Relaxed structures: Ge3C

Biaxial strain was applied to Ge3C in the (010) plane. Positive strain is tensile. The atoms and the rest of the lattice relaxed, so that the only stress is the imposed one.

Ge3C (C2/m), -2% biaxial strain in the (010) plane, relaxed in r2SCAN:
{"group": "C2/m", "cell": {"a": 7.173, "b": 7.414, "c": 6.015, "beta": 125.35}, "sites": [["C", "4i", 0.0368, 0, 0.9032], ["Ge", "4i", 0.106, 0.5, 0.8873], ["Ge", "8j", 0.0526, 0.213, 0.3475]]}

Ge3C (C2/m), -2% biaxial strain in the (010) plane, relaxed in PBE:
{"group": "C2/m", "cell": {"a": 7.297, "b": 7.524, "c": 6.066, "beta": 125.69}, "sites": [["C", "4i", 0.0345, 0, 0.9044], ["Ge", "4i", 0.108, 0.5, 0.8892], ["Ge", "8j", 0.0522, 0.2116, 0.3464]]}

Ge3C (C2/m), -1% biaxial strain in the (010) plane, relaxed in r2SCAN:
{"group": "C2/m", "cell": {"a": 7.246, "b": 7.374, "c": 6.077, "beta": 125.35}, "sites": [["C", "4i", 0.0363, 0, 0.9035], ["Ge", "4i", 0.1074, 0.5, 0.8893], ["Ge", "8j", 0.0532, 0.2133, 0.3486]]}

Ge3C (C2/m), -1% biaxial strain in the (010) plane, relaxed in PBE:
{"group": "C2/m", "cell": {"a": 7.371, "b": 7.48, "c": 6.128, "beta": 125.69}, "sites": [["C", "4i", 0.0338, 0, 0.9048], ["Ge", "4i", 0.1096, 0.5, 0.8917], ["Ge", "8j", 0.0527, 0.2119, 0.3475]]}

Ge3C (C2/m), +1% biaxial strain in the (010) plane, relaxed in r2SCAN:
{"group": "C2/m", "cell": {"a": 7.392, "b": 7.315, "c": 6.2, "beta": 125.35}, "sites": [["C", "4i", 0.035, 0, 0.904], ["Ge", "4i", 0.1095, 0.5, 0.8922], ["Ge", "8j", 0.0538, 0.2138, 0.3501]]}

Ge3C (C2/m), +1% biaxial strain in the (010) plane, relaxed in PBE:
{"group": "C2/m", "cell": {"a": 7.52, "b": 7.416, "c": 6.252, "beta": 125.69}, "sites": [["C", "4i", 0.0322, 0, 0.9055], ["Ge", "4i", 0.1121, 0.5, 0.8954], ["Ge", "8j", 0.0534, 0.2125, 0.349]]}

Ge3C (C2/m), +2% biaxial strain in the (010) plane, relaxed in r2SCAN:
{"group": "C2/m", "cell": {"a": 7.466, "b": 7.291, "c": 6.261, "beta": 125.35}, "sites": [["C", "4i", 0.0343, 0, 0.9043], ["Ge", "4i", 0.1104, 0.5, 0.8934], ["Ge", "8j", 0.0541, 0.2141, 0.3506]]}

Ge3C (C2/m), +2% biaxial strain in the (010) plane, relaxed in PBE:
{"group": "C2/m", "cell": {"a": 7.594, "b": 7.389, "c": 6.314, "beta": 125.69}, "sites": [["C", "4i", 0.0312, 0, 0.9058], ["Ge", "4i", 0.1133, 0.5, 0.8972], ["Ge", "8j", 0.0536, 0.2128, 0.3495]]}

Ge3C (C2/m), +2% biaxial strain in the (010) plane, other dimensions held, relaxed in r2SCAN:
{"group": "C2/m", "cell": {"a": 7.466, "b": 7.342, "c": 6.261, "beta": 125.35}, "sites": [["C", "4i", 0.0343, 0, 0.9042], ["Ge", "4i", 0.11, 0.5, 0.8928], ["Ge", "8j", 0.0539, 0.2139, 0.3502]]}

Ge3C (C2/m), +2% biaxial strain in the (010) plane, other dimensions held, relaxed in PBE:
{"group": "C2/m", "cell": {"a": 7.594, "b": 7.446, "c": 6.314, "beta": 125.69}, "sites": [["C", "4i", 0.0312, 0, 0.9058], ["Ge", "4i", 0.1126, 0.5, 0.8962], ["Ge", "8j", 0.0534, 0.2125, 0.3491]]}
